ZrTaSnSe6 (Cm)

ZrTaSnSe6 was derived from HfTaSnS6 (Cm; itself made from SnS2 by substitution) by replacing Hf by Zr, then replacing S by Se.

How was it computed?
We optimised the atoms and lattice with plane-wave r2SCAN+rVV10 in our DFT code, keeping the symmetry. For comparison we relaxed it with rVV10 (our DFT code) and optPBE-vdW (VASP).

Computing times, on virtual CPUs of a shared AMD EPYC server
Method | k-points | One run
r2SCAN+rVV10 (our DFT code) | 9×6×9 | 3.9 min on 2 CPUs
rVV10 (our DFT code) | 9×6×9 | 1.9 min on 2 CPUs
optPBE-vdW (VASP) | 9×6×9 | not given
r2SCAN (our DFT code) | 9×6×9 | 2.5 min on 4 CPUs
HSE06 (our DFT code) | 9×6×9 | 2 min on 16 CPUs
HSEsol (our DFT code) | 9×6×9 | 2.1 min on 16 CPUs
One run is the wall time to compute the 9-atom cell from scratch, at fixed geometry with those k-points, plus any analysis of its bands, orbitals and charges, which differs between methods.

optPBE-vdW is a nonlocal van der Waals functional whose exchange was fitted to molecular dimers. The density of states is a broadened average over interpolated bands, and can be 20% or more from the value at the Fermi level itself.

Where are the atoms?
The crystal is monoclinic, Cm (No. 8), with a = 19.814 Å, b = 3.690 Å, c = 6.159 Å, β = 90.6°. Its sites are Se 2a (0.5487, 0, 0.755), 2a (0.4485, 0, 0.257), 2a (0.8926, 0, 0.740), 2a (0.7822, 0, 0.261), 2a (0.2264, 0, 0.741), 2a (0.1025, 0, 0.245); Sn 2a (0.6684, 0, 0.000); Zr 2a (0.3360, 0, 0.003); Ta 2a (0.9947, 0, 0.998).

What does the calculation predict?
Formation energy (eV/atom): r2SCAN+rVV10 gives −0.945, rVV10 gives −0.763, optPBE-vdW gives −0.820
Volume per atom (Å³): r2SCAN+rVV10 gives 25.02, rVV10 gives 25.82, optPBE-vdW gives 26.36
Bulk modulus (GPa): r2SCAN+rVV10 gives 34
Density of states at E_F (states/eV per atom): r2SCAN+rVV10 gives 0.24, rVV10 gives 0.29, optPBE-vdW gives 0.28
Shear modulus (GPa): r2SCAN+rVV10 gives 23

It has no band gap in r2SCAN+rVV10, and the states at the Fermi level are mainly Ta d and Se p. It has none in HSE06 or HSEsol either.

What is known of its stability?
At 0 K, rVV10 finds it unstable, with imaginary vibration at the zone centre (down to 47i cm⁻¹).